Relaxed structures: CdCO3

A uniaxial stress strained CdCO3 along [0001]. Positive strain is tensile. The atoms and the rest of the lattice relaxed, so that the only stress is the imposed one.

CdCO3 (R-3c), relaxed in optB88-vdW (SIESTA):
{"group": "R-3c", "cell": {"a": 5.02, "c": 16.188}, "sites": [["C", "6a", 0, 0, 0.25], ["Cd", "6b", 0, 0, 0], ["O", "18e", 0, 0.2617, 0.75]]}

CdCO3 (R-3c), -0.75% uniaxial strain along [0001], relaxed in PBEsol (Quantum ESPRESSO):
{"group": "R-3c", "cell": {"a": 4.962, "c": 16.098}, "sites": [["C", "6a", 0, 0, 0.25], ["Cd", "6b", 0, 0, 0], ["O", "18e", 0, 0.2603, 0.75]]}

CdCO3 (R-3c), -0.75% uniaxial strain along [0001], relaxed in optB88-vdW (SIESTA):
{"group": "R-3c", "cell": {"a": 5.03, "c": 16.066}, "sites": [["C", "6a", 0, 0, 0.25], ["Cd", "6b", 0, 0, 0], ["O", "18e", 0, 0.2611, 0.25]]}

CdCO3 (R-3c), +0.75% uniaxial strain along [0001], relaxed in PBEsol (Quantum ESPRESSO):
{"group": "R-3c", "cell": {"a": 4.941, "c": 16.341}, "sites": [["C", "6a", 0, 0, 0.25], ["Cd", "6b", 0, 0, 0], ["O", "18e", 0, 0.2614, 0.75]]}

CdCO3 (R-3c), +0.75% uniaxial strain along [0001], relaxed in optB88-vdW (SIESTA):
{"group": "R-3c", "cell": {"a": 5.009, "c": 16.309}, "sites": [["C", "6a", 0, 0, 0.25], ["Cd", "6b", 0, 0, 0], ["O", "18e", 0, 0.2622, 0.25]]}

CdCO3 (R-3c), +1.5% uniaxial strain along [0001], relaxed in PBEsol (Quantum ESPRESSO):
{"group": "R-3c", "cell": {"a": 4.931, "c": 16.463}, "sites": [["C", "6a", 0, 0, 0.25], ["Cd", "6b", 0, 0, 0], ["O", "18e", 0, 0.262, 0.75]]}

CdCO3 (R-3c), +1.5% uniaxial strain along [0001], relaxed in optB88-vdW (SIESTA):
{"group": "R-3c", "cell": {"a": 4.999, "c": 16.431}, "sites": [["C", "6a", 0, 0, 0.25], ["Cd", "6b", 0, 0, 0], ["O", "18e", 0, 0.2628, 0.25]]}

CdCO3 (R-3c), +1.5% uniaxial strain along [0001], other dimensions held, relaxed in PBEsol (Quantum ESPRESSO):
{"group": "R-3c", "cell": {"a": 4.952, "c": 16.463}, "sites": [["C", "6a", 0, 0, 0.25], ["Cd", "6b", 0, 0, 0], ["O", "18e", 0, 0.2611, 0.75]]}

CdCO3 (R-3c), +1.5% uniaxial strain along [0001], other dimensions held, relaxed in optB88-vdW (SIESTA):
{"group": "R-3c", "cell": {"a": 5.02, "c": 16.431}, "sites": [["C", "6a", 0, 0, 0.25], ["Cd", "6b", 0, 0, 0], ["O", "18e", 0, 0.262, 0.75]]}
